Cubic CrIr2Ge from first principles

This crystal was built from FeCo2Ge (Fm-3m) by replacing Co by Ir, then replacing Fe by Zn, then replacing Zn by Cr.

Method
PBEsol: plane-wave DFT (VASP), gave the structure
HSE06: hybrid DFT (VASP), at the PBEsol geometry
PBEsol+SOC: plane-wave DFT (VASP), at the PBEsol geometry
PET-OMat-S: machine-learned potential, relaxed for itself

Computing times, on virtual CPUs of a shared Intel Xeon server
Method | k-points | One run
PBEsol (VASP) | 10×10×10 | not given
PBEsol+SOC (VASP) | 10×10×10 | not given
r2SCAN (GPAW) | 10×10×10 | 2.5 min on 4 CPUs
TM (VASP) | 10×10×10 | not given
HSE06 (VASP) | 8×8×8 | not given
RPA@PBEsol (VASP) | n/a | not given
PET-OMat-S | n/a | under 1 s on 1 CPU
PBEsol+DMFT (w2dynamics) | 18×18×18 | not given
One run is the wall time to compute the 4-atom cell from scratch, at fixed geometry with those k-points, plus any analysis of its bands, orbitals and charges, which differs between methods. HSE06 (VASP) takes its exact exchange from every second k-point along each axis. The RPA's time for a cell covers about twenty starts of its program, on the primitive cell and several k-meshes, which count as one run. DMFT's k-points and times are for primitive cells, which can have fewer atoms, and one run covers its bands and all the iterations of its loop.

A machine-learned potential finds that this structure, once disturbed, distorts and gains at least 132 meV per atom. The Fermi velocity is from interpolated bands, which at times puts it 10 to 20% too low. HSE06 tends to make a metal's bands too wide and its moments too large, so a GGA is often nearer to measurement. The density of states is a broadened average over interpolated bands, and can be 20% or more from the value at the Fermi level itself. Bulk CrIr2Ge was computed with parallel spins. At its relaxed geometry under PBEsol, one antiparallel start ends within 15 meV per magnetic atom, so the true order is left open.

Structure
The crystal is cubic (Fm-3m). Its primitive cell in extended XYZ format, in Å:
4
Lattice="0 3.0266 3.0266 3.0266 0 3.0266 3.0266 3.0266 0" pbc="T T T"
Cr 0 0 0
Ir 1.513 1.513 1.513
Ir 4.54 4.54 4.54
Ge 3.027 3.027 3.027

Properties
Formation energy (eV/atom): PBEsol gives −0.014, PET-OMat-S gives −0.054
Spin moment per atom (μB): PBEsol gives 1.00, HSE06 gives 1.01, PBEsol+SOC gives 0.94
Volume per atom (Å³): PBEsol gives 13.86, PET-OMat-S gives 14.41
Density of states at E_F (states/eV per atom): PBEsol gives 0.74, HSE06 gives 0.29, PBEsol+SOC gives 0.80
Highest phonon at Γ (cm⁻¹): PBEsol gives 244, PET-OMat-S gives 237
Mean Fermi velocity (10⁵ m/s): PBEsol gives 2.3

It has no band gap in PBEsol, and the states at the Fermi level are mainly Ir d and Cr d. It has none in HSE06 either. Dynamical mean-field theory (PBEsol+DMFT in w2dynamics; U = 4.5 eV and J = 0.7 eV on Cr d) describes the paramagnet at 600 K. Such results depend on U and J. The paramagnet is a bad metal, in which d electrons of Cr scatter too strongly to form quasiparticles, so it has no mass enhancement. It has unscreened d moments of up to 3.5 μB.

Stability
At 0 K, PBEsol finds it unstable against strain. The RPA's numerical error is about 5 meV per atom in a crystal with a clear gap and 15 in one without (40 in a magnetic metal), or at times three times that, so it doesn't resolve smaller differences. Its formation energies count from magnetic elements whose own energies can be 0.1 to 0.2 eV per atom off. In RPA@PBEsol (VASP), at the PBEsol geometry and so with some strain energy, this crystal's formation energy from the elements is −0.068 eV/atom.